Relaxed structures: HgGaTeI

In HgGaTeI, a fraction x of the Ga atoms was replaced by In. Every composition used one cell of 12 atoms with 3 of these sites, and the atoms and the lattice relaxed.

HgGaTeI (P3m1), relaxed in r2SCAN+D3(BJ) (our DFT code):
{"group": "P3m1", "cell": {"a": 4.135, "c": 8.994}, "sites": [["Ga", "1a", 0, 0, 0.2738], ["Hg", "1a", 0, 0, 0.9972], ["I", "1b", "1/3", "2/3", 0.7953], ["Te", "1c", "2/3", "1/3", 0.409]]}

HgGaTeI (P3m1), relaxed in rVV10 (our DFT code):
{"group": "P3m1", "cell": {"a": 4.235, "c": 8.853}, "sites": [["Ga", "1a", 0, 0, 0.7198], ["Hg", "1a", 0, 0, 0.0081], ["I", "1c", "2/3", "1/3", 0.2162], ["Te", "1b", "1/3", "2/3", 0.5805]]}

HgGaTeI (P3m1), relaxed in optB86b-vdW (VASP):
{"group": "P3m1", "cell": {"a": 4.165, "c": 8.889}, "sites": [["Ga", "1a", 0, 0, 0.2771], ["Hg", "1a", 0, 0, 0.994], ["I", "1c", "2/3", "1/3", 0.7878], ["Te", "1b", "1/3", "2/3", 0.4165]]}

HgGaTeI (P3m1), relaxed in r2SCAN+rVV10 (our DFT code):
{"group": "P3m1", "cell": {"a": 4.128, "c": 8.969}, "sites": [["Ga", "1a", 0, 0, 0.7259], ["Hg", "1a", 0, 0, 0.0032], ["I", "1b", "1/3", "2/3", 0.2058], ["Te", "1c", "2/3", "1/3", 0.5897]]}

HgGaTeI (P3m1), relaxed in SCAN+rVV10 (VASP):
{"group": "P3m1", "cell": {"a": 4.134, "c": 8.928}, "sites": [["Ga", "1a", 0, 0, 0.2736], ["Hg", "1a", 0, 0, 0.997], ["I", "1b", "1/3", "2/3", 0.7946], ["Te", "1c", "2/3", "1/3", 0.4102]]}

HgGaTeI (P3m1), relaxed in HSE06+D3(BJ) (our DFT code):
{"group": "P3m1", "cell": {"a": 4.09, "c": 8.725}, "sites": [["Ga", "1a", 0, 0, 0.2777], ["Hg", "1a", 0, 0, 0.9929], ["I", "1c", "2/3", "1/3", 0.7873], ["Te", "1b", "1/3", "2/3", 0.4175]]}

HgGaTeI (P3m1), relaxed in LDA (SIESTA):
{"group": "P3m1", "cell": {"a": 4.071, "c": 8.439}, "sites": [["Ga", "1a", 0, 0, 0.2777], ["Hg", "1a", 0, 0, 0.987], ["I", "1c", "2/3", "1/3", 0.7837], ["Te", "1b", "1/3", "2/3", 0.427]]}

Hg3InGa2Te3I3 (P31m), relaxed in rVV10 (our DFT code):
{"group": "P31m", "cell": {"a": 7.445, "c": 8.886}, "sites": [["Ga", "2b", "1/3", "2/3", 0.2824], ["Hg", "1a", 0, 0, 0.9729], ["Hg", "2b", "1/3", "2/3", 0.994], ["I", "3c", 0, 0.6613, 0.7842], ["In", "1a", 0, 0, 0.2771], ["Te", "3c", 0, 0.3489, 0.4237]]}

Hg3InGa2Te3I3 (P31m), relaxed in optB86b-vdW (VASP):
{"group": "P31m", "cell": {"a": 7.323, "c": 8.927}, "sites": [["Ga", "2b", "1/3", "2/3", 0.7207], ["Hg", "1a", 0, 0, 0.0251], ["Hg", "2b", "1/3", "2/3", 0.0039], ["I", "3c", 0, 0.3393, 0.2118], ["In", "1a", 0, 0, 0.726], ["Te", "3c", 0, 0.6506, 0.5794]]}

Hg3InGa2Te3I3 (P31m), relaxed in r2SCAN+rVV10 (our DFT code):
{"group": "P31m", "cell": {"a": 7.259, "c": 9.011}, "sites": [["Ga", "2b", "1/3", "2/3", 0.2759], ["Hg", "1a", 0, 0, 0.9786], ["Hg", "2b", "1/3", "2/3", 0.9988], ["I", "3c", 0, 0.6608, 0.7946], ["In", "1a", 0, 0, 0.2715], ["Te", "3c", 0, 0.35, 0.4144]]}

Hg3InGa2Te3I3 (P31m), relaxed in SCAN+rVV10 (VASP):
{"group": "P31m", "cell": {"a": 7.269, "c": 8.971}, "sites": [["Ga", "2b", "1/3", "2/3", 0.274], ["Hg", "1a", 0, 0, 0.9813], ["Hg", "2b", "1/3", "2/3", 0.9978], ["I", "3c", 0, 0.6622, 0.795], ["In", "1a", 0, 0, 0.2744], ["Te", "3c", 0, 0.3511, 0.4139]]}

Hg3InGa2Te3I3 (P31m), relaxed in HSE06+D3(BJ) (our DFT code):
{"group": "P31m", "cell": {"a": 7.189, "c": 8.761}, "sites": [["Ga", "2b", "1/3", "2/3", 0.2794], ["Hg", "1a", 0, 0, 0.9748], ["Hg", "2b", "1/3", "2/3", 0.9946], ["I", "3c", 0, 0.6611, 0.7877], ["In", "1a", 0, 0, 0.2752], ["Te", "3c", 0, 0.3491, 0.4217]]}

Hg3InGa2Te3I3 (P31m), relaxed in LDA (SIESTA):
{"group": "P31m", "cell": {"a": 7.15, "c": 8.462}, "sites": [["Ga", "2b", "1/3", "2/3", 0.2784], ["Hg", "1a", 0, 0, 0.9702], ["Hg", "2b", "1/3", "2/3", 0.9877], ["I", "3c", 0, 0.6619, 0.7844], ["In", "1a", 0, 0, 0.2767], ["Te", "3c", 0, 0.3491, 0.4312]]}

Hg3In2GaTe3I3 (P31m), relaxed in rVV10 (our DFT code):
{"group": "P31m", "cell": {"a": 7.555, "c": 8.899}, "sites": [["Ga", "1a", 0, 0, 0.7136], ["Hg", "1a", 0, 0, 0.0031], ["Hg", "2b", "1/3", "2/3", 0.0261], ["I", "3c", 0, 0.3278, 0.2165], ["In", "2b", "1/3", "2/3", 0.7211], ["Te", "3c", 0, 0.6811, 0.5711]]}

Hg3In2GaTe3I3 (P31m), relaxed in HSE06+D3(BJ) (our DFT code):
{"group": "P31m", "cell": {"a": 7.292, "c": 8.781}, "sites": [["Ga", "1a", 0, 0, 0.2827], ["Hg", "1a", 0, 0, 0.9973], ["Hg", "2b", "1/3", "2/3", 0.9756], ["I", "3c", 0, 0.6725, 0.7873], ["In", "2b", "1/3", "2/3", 0.2763], ["Te", "3c", 0, 0.3189, 0.4269]]}

HgInTeI (P3m1), relaxed in r2SCAN+D3(BJ) (our DFT code):
{"group": "P3m1", "cell": {"a": 4.324, "c": 9.08}, "sites": [["Hg", "1a", 0, 0, 0.982], ["I", "1b", "1/3", "2/3", 0.7945], ["In", "1a", 0, 0, 0.2751], ["Te", "1c", "2/3", "1/3", 0.4238]]}

HgInTeI (P3m1), relaxed in rVV10 (our DFT code):
{"group": "P3m1", "cell": {"a": 4.425, "c": 8.899}, "sites": [["Hg", "1a", 0, 0, 0.0241], ["I", "1b", "1/3", "2/3", 0.2176], ["In", "1a", 0, 0, 0.7178], ["Te", "1c", "2/3", "1/3", 0.5651]]}

HgInTeI (P3m1), relaxed in r2SCAN+rVV10 (our DFT code):
{"group": "P3m1", "cell": {"a": 4.311, "c": 9.057}, "sites": [["Hg", "1a", 0, 0, 0.9817], ["I", "1c", "2/3", "1/3", 0.7932], ["In", "1a", 0, 0, 0.2752], ["Te", "1b", "1/3", "2/3", 0.4253]]}

HgInTeI (P3m1), relaxed in SCAN+rVV10 (VASP):
{"group": "P3m1", "cell": {"a": 4.315, "c": 9.028}, "sites": [["Hg", "1a", 0, 0, 0.0179], ["I", "1c", "2/3", "1/3", 0.2061], ["In", "1a", 0, 0, 0.725], ["Te", "1b", "1/3", "2/3", 0.5757]]}

HgInTeI (P3m1), relaxed in HSE06+D3(BJ) (our DFT code):
{"group": "P3m1", "cell": {"a": 4.268, "c": 8.793}, "sites": [["Hg", "1a", 0, 0, 0.9774], ["I", "1c", "2/3", "1/3", 0.7863], ["In", "1a", 0, 0, 0.2789], ["Te", "1b", "1/3", "2/3", 0.4328]]}
